Relaxed structures: Si12CN15

A second C atom was put on N sites at different distances from the first, in C-doped Si3N4. All runs used one cell of 28 atoms, in which the atoms and the lattice relaxed.

Si12CN15 (P-6), spin-polarized, relaxed in PBEsol (VASP):
{"group": "P-6", "cell": {"a": 7.69, "c": 5.811}, "sites": [["C", "1b", 0, 0, 0.5], ["N", "1a", 0, 0, 0], ["N", "2i", "2/3", "1/3", 0.25], ["N", "3j", 0.3631, 0.3622, 0], ["N", "3k", 0.006, 0.6313, 0.5], ["N", "6l", 0.0368, 0.3412, 0.2473], ["Si", "3j", 0.1034, 0.2616, 0], ["Si", "3k", 0.1085, 0.2708, 0.5], ["Si", "6l", 0.5091, 0.4351, 0.2492]]}

Si6CN7 (P-3), far pair, spin-polarized, relaxed in PBEsol (VASP):
{"group": "P-3", "cell": {"a": 7.764, "c": 5.778}, "sites": [["C", "2d", "1/3", "2/3", 0.1248], ["N", "2d", "1/3", "2/3", 0.6257], ["N", "6g", 0.0281, 0.3296, 0.3776], ["N", "6g", 0.0334, 0.3223, 0.8723], ["Si", "6g", 0.1724, 0.3973, 0.1258], ["Si", "6g", 0.1758, 0.4053, 0.6243]]}
